Relaxed structures: VMo3B4

In VMo3B4, a fraction x of the V atoms was replaced by Fe. Every composition used one cell of 16 atoms with 2 of these sites, and the atoms and the lattice relaxed.

VMo3B4 (Pm), relaxed in PBEsol:
{"group": "Pm", "cell": {"a": 4.453, "b": 3.04, "c": 5.841, "beta": 90.67}, "sites": [["B", "1a", 0.5966, 0, 0.9654], ["B", "1a", 0.9009, 0, 0.4692], ["B", "1b", 0.1082, 0.5, 0.5405], ["B", "1b", 0.3895, 0.5, 0.0286], ["Mo", "1a", 0.3804, 0, 0.3219], ["Mo", "1b", 0.6218, 0.5, 0.6816], ["Mo", "1b", 0.8852, 0.5, 0.1698], ["V", "1a", 0.1174, 0, 0.823]]}

FeMo3B4 (Pm), spin-polarized, relaxed in PBEsol:
{"group": "Pm", "cell": {"a": 4.439, "b": 3.012, "c": 5.794, "beta": 92.12}, "sites": [["B", "1a", 0.5765, 0, 0.9659], ["B", "1a", 0.9072, 0, 0.4731], ["B", "1b", 0.1162, 0.5, 0.5461], ["B", "1b", 0.3735, 0.5, 0.0225], ["Fe", "1a", 0.1279, 0, 0.8131], ["Mo", "1a", 0.3844, 0, 0.3244], ["Mo", "1b", 0.6338, 0.5, 0.6836], ["Mo", "1b", 0.8803, 0.5, 0.1713]]}
